Relaxed structures: BaNbO3

Hydrostatic pressure was applied to BaNbO3. The atoms and the lattice relaxed at each pressure.

BaNbO3 (Pm-3m), relaxed in vdW-DF3-opt2 (Quantum ESPRESSO):
{"group": "Pm-3m", "cell": {"a": 4.103}, "sites": [["Ba", "1a", 0, 0, 0], ["Nb", "1b", 0.5, 0.5, 0.5], ["O", "3c", 0, 0.5, 0.5]]}

BaNbO3 (Pm-3m), relaxed in SCAN (VASP):
{"group": "Pm-3m", "cell": {"a": 4.123}, "sites": [["Ba", "1a", 0, 0, 0], ["Nb", "1b", 0.5, 0.5, 0.5], ["O", "3c", 0, 0.5, 0.5]]}

BaNbO3 (Pm-3m), relaxed in vdW-DF-cx (SIESTA):
{"group": "Pm-3m", "cell": {"a": 4.093}, "sites": [["Ba", "1a", 0, 0, 0], ["Nb", "1b", 0.5, 0.5, 0.5], ["O", "3c", 0, 0.5, 0.5]]}

BaNbO3 (Pm-3m), at 3 GPa, relaxed in r2SCAN (VASP):
{"group": "Pm-3m", "cell": {"a": 4.078}, "sites": [["Ba", "1a", 0, 0, 0], ["Nb", "1b", 0.5, 0.5, 0.5], ["O", "3c", 0, 0.5, 0.5]]}

BaNbO3 (Pm-3m), at 3 GPa, relaxed in PBEsol (Quantum ESPRESSO):
{"group": "Pm-3m", "cell": {"a": 4.058}, "sites": [["Ba", "1a", 0, 0, 0], ["Nb", "1b", 0.5, 0.5, 0.5], ["O", "3c", 0, 0.5, 0.5]]}

BaNbO3 (Pm-3m), at 3 GPa, relaxed in vdW-DF3-opt2 (Quantum ESPRESSO):
{"group": "Pm-3m", "cell": {"a": 4.081}, "sites": [["Ba", "1a", 0, 0, 0], ["Nb", "1b", 0.5, 0.5, 0.5], ["O", "3c", 0, 0.5, 0.5]]}

BaNbO3 (Pm-3m), at 3 GPa, relaxed in SCAN (VASP):
{"group": "Pm-3m", "cell": {"a": 4.102}, "sites": [["Ba", "1a", 0, 0, 0], ["Nb", "1b", 0.5, 0.5, 0.5], ["O", "3c", 0, 0.5, 0.5]]}

BaNbO3 (Pm-3m), at 3 GPa, relaxed in vdW-DF-cx (SIESTA):
{"group": "Pm-3m", "cell": {"a": 4.072}, "sites": [["Ba", "1a", 0, 0, 0], ["Nb", "1b", 0.5, 0.5, 0.5], ["O", "3c", 0, 0.5, 0.5]]}

BaNbO3 (Pm-3m), at 6 GPa, relaxed in r2SCAN (VASP):
{"group": "Pm-3m", "cell": {"a": 4.058}, "sites": [["Ba", "1a", 0, 0, 0], ["Nb", "1b", 0.5, 0.5, 0.5], ["O", "3c", 0, 0.5, 0.5]]}

BaNbO3 (Pm-3m), at 6 GPa, relaxed in PBEsol (Quantum ESPRESSO):
{"group": "Pm-3m", "cell": {"a": 4.039}, "sites": [["Ba", "1a", 0, 0, 0], ["Nb", "1b", 0.5, 0.5, 0.5], ["O", "3c", 0, 0.5, 0.5]]}

BaNbO3 (Pm-3m), at 6 GPa, relaxed in vdW-DF3-opt2 (Quantum ESPRESSO):
{"group": "Pm-3m", "cell": {"a": 4.06}, "sites": [["Ba", "1a", 0, 0, 0], ["Nb", "1b", 0.5, 0.5, 0.5], ["O", "3c", 0, 0.5, 0.5]]}

BaNbO3 (Pm-3m), at 6 GPa, relaxed in SCAN (VASP):
{"group": "Pm-3m", "cell": {"a": 4.082}, "sites": [["Ba", "1a", 0, 0, 0], ["Nb", "1b", 0.5, 0.5, 0.5], ["O", "3c", 0, 0.5, 0.5]]}

BaNbO3 (Pm-3m), at 6 GPa, relaxed in vdW-DF-cx (SIESTA):
{"group": "Pm-3m", "cell": {"a": 4.052}, "sites": [["Ba", "1a", 0, 0, 0], ["Nb", "1b", 0.5, 0.5, 0.5], ["O", "3c", 0, 0.5, 0.5]]}

BaNbO3 (Pm-3m), at 12 GPa, relaxed in r2SCAN (VASP):
{"group": "Pm-3m", "cell": {"a": 4.022}, "sites": [["Ba", "1a", 0, 0, 0], ["Nb", "1b", 0.5, 0.5, 0.5], ["O", "3c", 0, 0.5, 0.5]]}

BaNbO3 (Pm-3m), at 12 GPa, relaxed in PBEsol (Quantum ESPRESSO):
{"group": "Pm-3m", "cell": {"a": 4.003}, "sites": [["Ba", "1a", 0, 0, 0], ["Nb", "1b", 0.5, 0.5, 0.5], ["O", "3c", 0, 0.5, 0.5]]}

BaNbO3 (Pm-3m), at 12 GPa, relaxed in vdW-DF3-opt2 (Quantum ESPRESSO):
{"group": "Pm-3m", "cell": {"a": 4.024}, "sites": [["Ba", "1a", 0, 0, 0], ["Nb", "1b", 0.5, 0.5, 0.5], ["O", "3c", 0, 0.5, 0.5]]}

BaNbO3 (Pm-3m), at 12 GPa, relaxed in SCAN (VASP):
{"group": "Pm-3m", "cell": {"a": 4.045}, "sites": [["Ba", "1a", 0, 0, 0], ["Nb", "1b", 0.5, 0.5, 0.5], ["O", "3c", 0, 0.5, 0.5]]}

BaNbO3 (Pm-3m), at 12 GPa, relaxed in vdW-DF-cx (SIESTA):
{"group": "Pm-3m", "cell": {"a": 4.015}, "sites": [["Ba", "1a", 0, 0, 0], ["Nb", "1b", 0.5, 0.5, 0.5], ["O", "3c", 0, 0.5, 0.5]]}
